Computed properties of TaCrP (P-62m)

The starting structure is a calculated one from the Open Quantum Materials Database.

Method
The geometry is from r2SCAN (our DFT code, 500 eV cutoff) under symmetry constraints. Single-point runs followed with the hybrid HSE06 (VASP). Values from PBEsol (our DFT code) follow a separate relaxation.

Computing times, on virtual CPUs of a shared Intel Xeon server
Method | k-points | One run
r2SCAN (our DFT code) | 6×6×10 | 2.2 min on 2 CPUs
r2SCAN (VASP) | 6×6×10 | not given
PBEsol (our DFT code) | 6×6×10 | 2.1 min on 1 CPU
rSCAN (VASP) | 6×6×10 | not given
rMS-RPBEl (VASP) | 6×6×10 | not given
HSE06 (VASP) | 6×6×10 | not given
PBEsol+DMFT (w2dynamics) | 10×6×6 | not given
One run is the wall time to compute the 9-atom cell from scratch, at fixed geometry with those k-points, plus any analysis of its bands, orbitals and charges, which differs between methods. HSE06 (VASP) takes its exact exchange from every second k-point along each axis. DMFT's k-points and times are for primitive cells, which can have fewer atoms, and one run covers its bands and all the iterations of its loop.

The formation energy's elemental references include orthorhombic P. HSE06 tends to make a metal's bands too wide and its moments too large, so a GGA is often nearer to measurement. The spins were started parallel, and another order may lie lower.

Structure
The crystal is hexagonal, P-62m (No. 189), with a = 6.424 Å, c = 3.310 Å. Its sites are P 1a (0, 0, 0), 2d (1/3, 2/3, 1/2); Cr 3g (0, 0.7496, 1/2); Ta 3f (0, 0.4039, 0).

Stability
At 0 K, PBEsol finds no imaginary vibration at the zone centre, though the machine-learned potential PET-OMat-S finds it unstable, with imaginary vibration in a supercell of 18 atoms (down to 33i cm⁻¹).

Properties
Property | Method and value
Formation energy (eV/atom) | r2SCAN gives −0.645, PBEsol gives −0.769
Spin moment per atom (μB) | r2SCAN gives 0.00, HSE06 gives 0.00, PBEsol gives 0.06
Volume per atom (Å³) | r2SCAN gives 13.14, PBEsol gives 12.98
Bulk modulus (GPa) | r2SCAN gives 274, PBEsol gives 265

It has no band gap in r2SCAN, and the states at the Fermi level are mainly Cr d and Ta d. It has none in HSE06 either. The hybrid HSE06 in our DFT code has no result, as its electronic state failed the program's own checks. The hybrid HSE12s in our DFT code has no result, as its electronic state failed the program's own checks. Dynamical mean-field theory (PBEsol+DMFT in w2dynamics; U = 4.5 eV and J = 0.7 eV on Cr d; a static U of 2 eV on P p) describes the paramagnet at 600 K. Such results depend on U and J, and some true Mott insulators stay metals. The paramagnet is a Fermi liquid. It has a mass enhancement of 1.3 and no large unscreened d moment.

Experiment
A sample of this composition has been made, with a cell that fits Pnma (Paulsen et al., 2023).